Relaxed structures: Na2SiO3

In Na2SiO3, every Si atom was replaced by Ge or Sn. Each began in the structure of Na2SiO3, and the atoms and the lattice relaxed within its symmetry.

Na2GeO3 (Cmc21), held on the lattice of Na2SiO3, relaxed in PBEsol (VASP):
{"group": "Cmc2_1", "cell": {"a": 10.548, "b": 6.097, "c": 4.819}, "sites": [["Ge", "4a", 0, 0.1662, 0.0354], ["Na", "8b", 0.1676, 0.3397, 0.4989], ["O", "4a", 0, 0.1109, 0.4079], ["O", "8b", 0.14, 0.3001, 0.9728]]}
